MoTaN2 (P4/mmm)

This crystal was derived from ZrVN2 (P4/mmm; itself made from ZrN by substitution) by replacing Zr by Mo, then replacing V by Ta.

Method
We optimised the atoms and lattice with plane-wave PBEsol in VASP, keeping the symmetry. For comparison we relaxed it with the machine-learned potential PET-OMAD-S.

Computing times, on virtual CPUs of a shared server
Method | k-points | One run
PBEsol (VASP) | 12×12×8 | 51 s on 1 CPU
r2SCAN+rVV10 (VASP) | 12×12×8 | 3.6 min on 1 CPU
PET-OMAD-S | n/a | under 1 s on 1 CPU
One run is the wall time to compute the 4-atom cell from scratch, at fixed geometry with those k-points, plus any analysis of its bands, orbitals and charges, which differs between methods.

A machine-learned potential finds that this structure, once disturbed, distorts and gains at least 164 meV per atom. The density of states is a broadened average over interpolated bands, and can be 20% or more from the value at the Fermi level itself. The Fermi velocity is from interpolated bands, which at times puts it 10 to 20% too low.

Structure
The crystal is tetragonal (P4/mmm). Its primitive cell in extended XYZ format, in Å:
4
Lattice="3.0714 0 0 0 3.0714 0 0 0 4.3329" pbc="T T T"
N 0 0 0
N 1.536 1.536 2.166
Ta 1.536 1.536 0
Mo 0 0 2.166

Stability
At 0 K, PBEsol finds it unstable, with imaginary vibration at the zone centre (down to 330i cm⁻¹).

Properties
Property | PBEsol | PET-OMAD-S
Formation energy (eV/atom) | −0.694 | −0.697
Volume per atom (Å³) | 10.22 | 10.22
Bulk modulus (GPa) | n/a | 330
Density of states at E_F (states/eV per atom) | 0.56 | n/a
Highest phonon at Γ (cm⁻¹) | 481 | 513
Mean Fermi velocity (10⁵ m/s) | 6.0 | n/a

It has no band gap in PBEsol, and the states at the Fermi level are mainly Mo d.